Relaxed structures: Cu2GaAlO4

One point defect at a time was put into strained Cu2GaAlO4: O vacancy (next to 3 Al and 1 Cu); Al vacancy; Cu vacancy. The perfect cell has 32 atoms. Its lattice was held, and the atoms relaxed.

Cu2GaAlO4 (C2/m), under +2.4% of biaxial strain in the (10-10) plane, relaxed in PBEsol:
{"group": "C2/m", "cell": {"a": 4.96, "b": 2.979, "c": 11.621, "beta": 90.05}, "sites": [["Al", "2a", 0, 0, 0], ["Cu", "4i", 0.1678, 0.5, 0.7535], ["Ga", "2c", 0, 0, 0.5], ["O", "4i", 0.1657, 0.5, 0.5912], ["O", "4i", 0.1671, 0.5, 0.9162]]}

A neutral O vacancy (next to 3 Al and 1 Cu) in Cu2GaAlO4 (C2/m), under +2.4% of biaxial strain in the (10-10) plane, 32-atom cell, relaxed in PBEsol:
31
Lattice="-2.9791 0.002 -4.9604 -2.9791 -0.002 4.9604 -2.9791 11.621 -0.0046" pbc="T T T"
O -4.465 6.891 -4.143
O -2.979 0.975 -3.3
Cu -2.979 2.873 -3.314
Al -4.432 0.001 -2.458
Al -1.527 0.001 -2.458
Ga -4.482 5.788 -2.495
O -5.958 6.88 -1.664
O -2.979 6.869 -1.664
Cu -5.958 8.753 -1.642
O -5.958 10.653 -1.637
O -4.471 0.982 -0.833
O -1.487 0.982 -0.833
Cu -4.47 2.878 -0.832
Cu -1.488 2.878 -0.832
O -4.474 4.756 -0.823
Al -5.958 0.047 -0.004
Al -2.979 0.053 0.009
Ga -5.958 5.829 -0.004
Ga -2.979 5.8 0.004
O -4.472 6.889 0.817
Cu -7.422 8.775 0.838
Cu -4.494 8.775 0.838
O -7.42 10.697 0.843
O -4.497 10.697 0.843
Cu -2.979 2.52 1.611
O -2.979 4.73 1.648
O -5.958 4.75 1.648
Ga -4.455 5.786 2.465
Cu -5.958 8.76 3.287
O -5.958 10.698 3.272
O -4.463 4.754 4.137

A neutral Al vacancy in Cu2GaAlO4 (C2/m), under +2.4% of biaxial strain in the (10-10) plane, 32-atom cell, spin-polarized, relaxed in PBEsol:
{"group": "C2/m", "cell": {"a": 9.921, "b": 5.958, "c": 12.632, "beta": 113.08}, "sites": [["Al", "2b", 0, 0.5, 0], ["Al", "4e", 0.25, 0.25, 0], ["Cu", "4i", 0.0428, 0.5, 0.753], ["Cu", "4i", 0.0558, 0, 0.756], ["Cu", "8j", 0.2111, 0.2701, 0.2444], ["Ga", "4h", 0, 0.2497, 0.5], ["Ga", "4i", 0.2491, 0, 0.498], ["O", "4i", 0.0363, 0, 0.4076], ["O", "4i", 0.0378, 0.5, 0.4094], ["O", "4i", 0.1236, 0.5, 0.9117], ["O", "4i", 0.1368, 0, 0.9104], ["O", "8j", 0.1356, 0.2764, 0.0895], ["O", "8j", 0.2131, 0.2485, 0.5919]]}

A neutral Cu vacancy in Cu2GaAlO4 (C2/m), under +2.4% of biaxial strain in the (10-10) plane, 32-atom cell, spin-polarized, relaxed in PBEsol:
31
Lattice="-2.9791 0.002 -4.9604 -2.9791 -0.002 4.9604 -2.9791 11.621 -0.0046" pbc="T T T"
O -4.445 6.904 -4.152
O -2.979 0.991 -3.317
Cu -2.979 2.868 -3.332
Ga -4.494 5.795 -2.496
O -2.979 6.848 -1.657
O -5.958 10.667 -1.651
O -5.958 6.923 -1.637
Cu -5.958 8.788 -1.625
O -4.481 0.986 -0.828
O -1.477 0.986 -0.828
Cu -4.496 2.865 -0.828
Cu -1.462 2.865 -0.828
O -4.481 4.738 -0.821
Al -2.979 0.024 0.021
Ga -5.958 5.832 -0.002
Ga -2.979 5.784 0.013
Al -2.979 11.603 -0.003
O -4.492 6.902 0.809
Cu -7.45 8.756 0.808
Cu -4.466 8.756 0.808
O -7.479 10.617 0.812
O -4.437 10.617 0.812
O -2.979 0.865 1.655
O -5.958 4.738 1.65
O -2.979 4.849 1.66
Al -4.435 0.019 2.462
Al -1.523 0.019 2.462
Ga -4.443 5.793 2.465
Cu -5.958 8.722 3.337
O -5.958 10.594 3.336
O -4.456 4.736 4.14
